Relaxed structures: MgVF6

In MgVF6, one F atom in 24 was replaced by O, S or Cl. All runs used one cell of 32 atoms, in which the atoms and the lattice relaxed.

MgVF6 (R-3), spin-polarized, relaxed in r2SCAN:
{"group": "R-3", "cell": {"a": 5.111, "c": 13.295}, "sites": [["F", "18f", 0.0136, 0.6042, 0.2471], ["Mg", "3a", 0, 0, 0], ["V", "3b", 0, 0, 0.5]]}

MgVF6 (R-3), spin-polarized, relaxed in PBEsol:
{"group": "R-3", "cell": {"a": 5.326, "c": 13.253}, "sites": [["F", "18f", 0.0132, 0.4562, 0.2469], ["Mg", "3a", 0, 0, 0], ["V", "3b", 0, 0, 0.5]]}

O substituting for F in MgVF6 (R-3), 1 in 24, spin-polarized, relaxed in r2SCAN:
32
Lattice="5.1198 -2.9398 4.4236 -5.1176 -2.9282 4.429 0.009 -5.9061 -4.4527" pbc="T T T"
Mg 0.008 -5.894 -4.442
V -2.552 -7.358 -2.227
V 2.569 -7.366 -2.234
F 1.095 -7.635 -1.175
F -2.056 -5.941 -1.157
F 0.983 -4.09 -1.13
Mg 2.561 -4.412 0
F 1.598 -9.202 1.099
F -3.524 -9.131 1.119
F 4.654 -7.272 1.135
F -3.623 -5.603 1.145
F -0.978 -4.767 1.144
F 2.095 -2.847 1.114
O -0.422 -7.284 1.152
F 1.476 -5.597 1.156
F -1.058 -1.182 1.166
V -0.046 -6.043 2.081
V -5.113 -5.868 2.211
F -1.46 -6.174 3.242
F 0.482 -4.512 3.23
F 1.066 -10.564 3.258
F -2.079 -8.894 3.289
F 0.979 -7.018 3.258
F 3.638 -6.146 3.273
F -4.643 -4.476 3.283
F -1.596 -2.556 3.318
F 3.533 -2.616 3.303
Mg 0.027 -3.044 4.344
Mg 2.555 -7.333 4.415
F -0.97 -7.66 5.544
F 2.067 -5.812 5.586
F -1.081 -4.125 5.592

O substituting for F in MgVF6 (R-3), 1 in 24, spin-polarized, relaxed in PBEsol:
32
Lattice="5.3163 -3.0669 4.413 -5.3167 -3.0706 4.4109 -0.003 -6.134 -4.4095" pbc="T T T"
V -2.663 -7.66 -2.196
V 2.654 -7.657 -2.196
F 1.238 -8.153 -1.151
F -2.373 -6.177 -1.15
F 1.134 -4.045 -1.142
Mg 5.311 -9.191 0.011
Mg 2.654 -4.589 0.012
F 1.533 -9.757 1.145
F -3.905 -5.646 1.14
F 2.377 -2.976 1.13
F -1.232 -1.049 1.147
F -3.794 -9.725 1.156
O -0.225 -7.583 1.163
F 5.012 -7.592 1.159
F 1.41 -5.62 1.157
F -1.144 -5.171 1.151
V -0.027 -6.292 2.095
V 5.314 -6.123 2.216
F 0.259 -4.703 3.24
F 1.225 -11.2 3.285
F -2.378 -9.269 3.293
F 1.137 -7.102 3.27
F -1.412 -6.646 3.256
F 3.901 -6.606 3.29
F -5.018 -4.658 3.27
F -1.541 -2.492 3.288
F 3.787 -2.523 3.275
Mg 0.012 -3.167 4.341
Mg 2.653 -7.655 4.42
F -1.138 -8.205 5.57
F 2.372 -6.076 5.586
F -1.242 -4.095 5.583

O substituting for F in MgVF6 (R-3), 1 in 24, spin-polarized, relaxed in HSE06:
32
Lattice="5.3715 -3.0866 4.4066 -5.3597 -3.0865 4.393 -0.0058 -6.2123 -4.4254" pbc="T T T"
Mg -0.007 -6.201 -4.417
V -2.686 -7.745 -2.221
V 2.679 -7.743 -2.213
V -0.004 -3.094 -2.204
F 1.251 -8.356 -1.206
F -2.51 -6.208 -1.202
F 1.175 -3.968 -1.065
Mg 2.681 -4.635 0.002
F -3.853 -9.952 1.048
F 1.541 -9.977 1.09
F -3.941 -5.64 1.139
F -1.153 -5.329 1.092
F -1.261 -0.987 1.144
F 5.212 -7.673 1.21
O -0.088 -7.636 1.151
F 1.404 -5.585 1.189
F 2.59 -2.991 1.166
V -0.008 -6.362 2.065
F 1.266 -11.377 3.247
F -2.582 -9.367 3.224
F -1.398 -6.814 3.173
F -5.207 -4.688 3.18
F 0.109 -4.747 3.223
F 1.157 -7.064 3.28
F 3.946 -6.724 3.251
F -1.536 -2.379 3.307
F 3.857 -2.408 3.345
Mg 0.013 -3.21 4.312
Mg 2.686 -7.721 4.398
F -1.17 -8.393 5.456
F 2.518 -6.157 5.596
F -1.246 -3.988 5.609

S substituting for F in MgVF6 (R-3), 1 in 24, spin-polarized, relaxed in r2SCAN:
32
Lattice="5.0991 -3.0123 4.431 -5.1049 -2.9544 4.4787 0.0536 -6.0859 -4.54" pbc="T T T"
F 1.125 -7.916 -1.243
F -2.111 -6.137 -1.202
F 1.122 -4.137 -1.224
F 1.388 -5.739 1.039
F -3.483 -9.472 1.065
F 1.575 -9.417 1.064
S -1.029 -7.49 1.128
F 4.822 -7.469 1.055
F -3.572 -5.601 1.135
F 2.12 -2.984 1.186
F -1.086 -1.124 1.185
F -0.965 -4.678 1.257
V -0.054 -6.048 2.148
V -5.031 -5.986 2.194
V 2.549 -1.55 2.253
F 1.157 -10.921 3.19
F 1.047 -7.124 3.187
F 3.712 -6.409 3.2
F 0.708 -4.595 3.22
F -1.54 -2.692 3.203
F -2.109 -9.143 3.282
F -4.676 -4.57 3.297
F 3.544 -2.66 3.359
F -1.325 -6.093 3.517
Mg 0.044 -3.239 4.296
Mg 2.596 -7.476 4.386
Mg -2.509 -7.481 4.455
Mg -5.077 -2.966 4.487
F -0.967 -7.902 5.549
F 2.115 -5.856 5.501
F -1.077 -4.261 5.659
V 2.541 -4.487 6.647

S substituting for F in MgVF6 (R-3), 1 in 24, spin-polarized, relaxed in PBEsol:
32
Lattice="5.2395 -3.0849 4.4244 -5.2398 -3.0556 4.445 0.0254 -6.2306 -4.4976" pbc="T T T"
F 1.208 -8.193 -1.18
F 1.237 -4.043 -1.188
F -2.299 -6.339 -1.139
Mg 2.648 -4.642 0.005
F -3.657 -9.893 1.041
F 1.305 -5.792 1.002
F 1.527 -9.757 1.131
S -1.013 -7.68 1.126
F 5.125 -7.685 1.096
F -3.779 -5.602 1.139
F -1.182 -0.988 1.179
F -1.103 -4.888 1.34
F 2.301 -3.103 1.277
V -5.18 -6.174 2.186
V -0.072 -6.21 2.161
V 2.626 -1.571 2.243
F 1.138 -7.23 3.124
F -1.5 -2.647 3.13
F 1.242 -11.373 3.168
F -2.297 -9.322 3.187
F 3.898 -6.778 3.207
F 0.618 -4.726 3.225
F -5.004 -4.694 3.259
F 3.722 -2.512 3.377
F -1.284 -6.378 3.572
Mg 0.046 -3.305 4.278
Mg 2.648 -7.684 4.388
Mg -5.201 -3.065 4.444
F 2.299 -5.979 5.431
F -1.116 -8.338 5.535
F -1.173 -4.279 5.587
V 2.624 -4.606 6.614

S substituting for F in MgVF6 (R-3), 1 in 24, spin-polarized, relaxed in HISS:
32
Lattice="5.2596 -3.1222 4.415 -5.2678 -3.0798 4.4531 0.0411 -6.2655 -4.4782" pbc="T T T"
F 1.315 -4.019 -1.213
F 1.317 -8.27 -1.14
F -2.338 -6.423 -1.143
Mg 2.671 -4.686 0.008
F 1.292 -5.816 1.001
F -3.728 -10.016 1.093
F 5.211 -7.71 1.109
F -3.867 -5.55 1.116
F -1.238 -0.914 1.147
F 1.479 -9.868 1.174
S -1.125 -7.737 1.159
F -1.16 -5.006 1.333
F 2.332 -3.147 1.279
V -5.199 -6.223 2.205
V -0.011 -6.19 2.227
V 2.643 -1.6 2.232
F 1.228 -7.25 3.09
F -1.43 -2.616 3.084
F 1.314 -11.54 3.19
F -2.303 -9.397 3.204
F 3.985 -6.929 3.241
F -5.07 -4.778 3.263
F 0.523 -4.709 3.271
F 3.809 -2.511 3.325
F -1.225 -6.53 3.602
Mg 0.031 -3.247 4.319
Mg 2.666 -7.752 4.394
Mg -5.219 -3.09 4.444
F 2.367 -5.993 5.424
F -1.195 -8.476 5.598
F -1.264 -4.302 5.564
V 2.636 -4.654 6.595

S substituting for F in MgVF6 (R-3), 1 in 24, spin-polarized, relaxed in HSE06:
32
Lattice="5.2701 -3.1096 4.4113 -5.2748 -3.0519 4.456 0.0528 -6.3058 -4.5326" pbc="T T T"
F 1.274 -8.284 -1.219
F -2.347 -6.454 -1.173
F 1.297 -4.048 -1.213
Mg 2.669 -4.677 -0.002
F -3.684 -10.001 0.997
F 1.316 -5.8 0.988
F 1.537 -9.87 1.09
S -1.004 -7.744 1.111
F 5.232 -7.725 1.072
F -3.835 -5.565 1.117
F -1.195 -0.93 1.189
F -1.146 -4.982 1.308
F 2.37 -3.106 1.268
V -5.207 -6.218 2.177
V -0.031 -6.219 2.177
V 2.649 -1.577 2.23
F 1.281 -11.536 3.111
F -2.334 -9.413 3.15
F 1.206 -7.254 3.097
F -1.475 -2.639 3.129
F 3.963 -6.927 3.183
F -5.096 -4.767 3.241
F 0.57 -4.731 3.23
F 3.775 -2.505 3.363
F -1.257 -6.491 3.561
Mg 0.055 -3.289 4.281
Mg 2.667 -7.722 4.377
Mg -5.237 -3.066 4.448
F 2.383 -5.973 5.422
F -1.167 -8.448 5.527
F -1.208 -4.274 5.572
V 2.643 -4.631 6.608

Cl substituting for F in MgVF6 (R-3), 1 in 24, spin-polarized, relaxed in r2SCAN:
32
Lattice="5.1017 -3.0057 4.4564 -5.1094 -2.9831 4.4809 0.0241 -6.0758 -4.5305" pbc="T T T"
F 1.103 -7.91 -1.231
F -2.15 -6.136 -1.225
F 1.098 -4.137 -1.215
F -3.511 -9.502 1.075
F 1.551 -9.422 1.098
Cl -1.075 -7.516 1.132
F 4.81 -7.465 1.082
F 1.365 -5.71 1.062
F -3.596 -5.618 1.141
F 2.111 -2.998 1.2
F -1.085 -1.142 1.168
F -0.967 -4.704 1.251
V -5.057 -6.021 2.194
V -0.014 -5.915 2.267
V 2.562 -1.552 2.255
F 1.138 -10.942 3.219
F 1.003 -7.11 3.241
F 3.685 -6.421 3.221
F -1.533 -2.717 3.186
F -2.141 -9.186 3.316
F -4.703 -4.611 3.295
F 0.708 -4.547 3.3
F 3.559 -2.663 3.363
F -1.354 -6.132 3.525
Mg 2.581 -7.509 4.407
Mg 0.021 -3.136 4.384
Mg -2.529 -7.517 4.457
Mg -5.075 -3.003 4.482
F 2.124 -5.875 5.514
F -0.994 -7.936 5.569
F -1.083 -4.308 5.652
V 2.55 -4.505 6.665

Cl substituting for F in MgVF6 (R-3), 1 in 24, spin-polarized, relaxed in PBEsol:
32
Lattice="5.2475 -3.0784 4.445 -5.2481 -3.0839 4.4419 -0.0044 -6.2227 -4.4855" pbc="T T T"
F 1.192 -8.197 -1.158
F -2.334 -6.337 -1.167
F 1.226 -4.052 -1.196
F 1.29 -5.762 1.022
F -3.706 -9.922 1.065
Cl -1.05 -7.699 1.137
F 5.097 -7.683 1.119
F -3.812 -5.634 1.123
F 1.487 -9.772 1.164
F -1.197 -1.011 1.151
F -1.121 -4.917 1.342
F 2.292 -3.11 1.275
V -5.206 -6.21 2.181
V 2.633 -1.579 2.243
V -0.029 -6.084 2.271
F -1.49 -2.664 3.116
F 1.229 -11.391 3.205
F -2.329 -9.374 3.22
F 1.121 -7.215 3.166
F 3.893 -6.777 3.241
F -5.01 -4.732 3.252
F 0.622 -4.671 3.286
F 3.743 -2.528 3.358
F -1.302 -6.412 3.574
Mg -2.607 -7.734 4.442
Mg 2.641 -7.712 4.407
Mg 0.023 -3.212 4.357
Mg -5.208 -3.104 4.432
F 2.295 -6.004 5.451
F -1.143 -8.364 5.559
F -1.192 -4.315 5.568
V 2.63 -4.623 6.627

Cl substituting for F in MgVF6 (R-3), 1 in 24, spin-polarized, relaxed in HISS:
32
Lattice="5.2599 -3.0914 4.4279 -5.2737 -3.1055 4.4338 -0.0056 -6.2697 -4.4807" pbc="T T T"
F 1.258 -8.292 -1.179
F -2.422 -6.427 -1.186
F 1.284 -4.027 -1.215
Mg 2.64 -4.687 -0.001
F 1.218 -5.745 1.028
F -3.766 -10.026 1.057
Cl -1.013 -7.743 1.12
F 5.175 -7.691 1.112
F -3.879 -5.597 1.112
F 1.44 -9.877 1.153
F -1.22 -0.941 1.158
F 2.34 -3.138 1.255
F -1.181 -4.979 1.356
V -5.233 -6.261 2.175
V 2.645 -1.583 2.225
V -0.041 -6.105 2.277
F -1.447 -2.655 3.093
F 1.248 -11.545 3.176
F -2.403 -9.437 3.219
F 1.16 -7.213 3.154
F 3.945 -6.913 3.233
F -5.106 -4.816 3.236
F 0.575 -4.703 3.301
F 3.798 -2.501 3.329
F -1.255 -6.497 3.564
Mg 0.026 -3.215 4.342
Mg 2.633 -7.747 4.394
Mg -5.233 -3.127 4.42
F 2.365 -5.991 5.438
F -1.269 -4.319 5.543
F -1.218 -8.48 5.561
V 2.637 -4.646 6.609

Cl substituting for F in MgVF6 (R-3), 1 in 24, spin-polarized, relaxed in HSE06:
32
Lattice="5.2602 -3.09 4.4384 -5.2731 -3.0954 4.4492 0.0017 -6.2796 -4.5082" pbc="T T T"
F 1.243 -8.28 -1.202
F -2.406 -6.427 -1.204
F 1.264 -4.052 -1.213
Mg 2.641 -4.685 -0.006
F -3.744 -10.01 1.037
F 1.25 -5.757 1.03
F 1.468 -9.867 1.132
Cl -1.003 -7.749 1.114
F 5.16 -7.694 1.107
F -3.853 -5.614 1.116
F -1.202 -0.961 1.165
F -1.151 -4.972 1.338
F 2.338 -3.129 1.252
V -5.233 -6.254 2.176
V 2.646 -1.579 2.231
V -0.034 -6.107 2.275
F -1.468 -2.669 3.114
F 1.234 -11.526 3.171
F -2.395 -9.441 3.219
F 1.145 -7.221 3.171
F 3.921 -6.89 3.225
F -5.093 -4.809 3.238
F 0.589 -4.698 3.3
F 3.78 -2.517 3.347
F -1.27 -6.483 3.561
Mg 2.638 -7.743 4.401
Mg 0.033 -3.215 4.35
Mg -5.236 -3.117 4.437
F 2.358 -5.993 5.458
F -1.193 -8.451 5.553
F -1.247 -4.33 5.562
V 2.637 -4.641 6.63
